Relaxed structures: BaSrF4

In BaSrF4, one Ba atom in 4 was replaced by K or Y. All runs used one cell of 24 atoms, in which the atoms and the lattice relaxed.

K substituting for Ba in BaSrF4 (R-3m), 1 in 4, spin-polarized, relaxed in PBE (ABINIT):
{"group": "R-3m", "cell": {"a": 8.576, "c": 21.151}, "sites": [["Ba", "9e", 0, 0.5, 0], ["F", "6c", 0, 0, 0.1361], ["F", "6c", 0, 0, 0.3815], ["F", "18h", 0.0029, 0.5015, 0.1306], ["F", "18h", 0.0083, 0.5041, 0.3827], ["K", "3a", 0, 0, 0], ["Sr", "3b", 0, 0, 0.5], ["Sr", "9d", 0, 0.5, 0.5]]}

Y substituting for Ba in BaSrF4 (R-3m), 1 in 4, spin-polarized, relaxed in PBE (ABINIT):
{"group": "R-3m", "cell": {"a": 8.467, "c": 20.8}, "sites": [["Ba", "9e", 0, 0.5, 0], ["F", "6c", 0, 0, 0.1156], ["F", "6c", 0, 0, 0.3837], ["F", "18h", 0.0035, 0.5017, 0.8695], ["F", "18h", 0.0413, 0.5206, 0.6259], ["Sr", "3b", 0, 0, 0.5], ["Sr", "9d", 0, 0.5, 0.5], ["Y", "3a", 0, 0, 0]]}
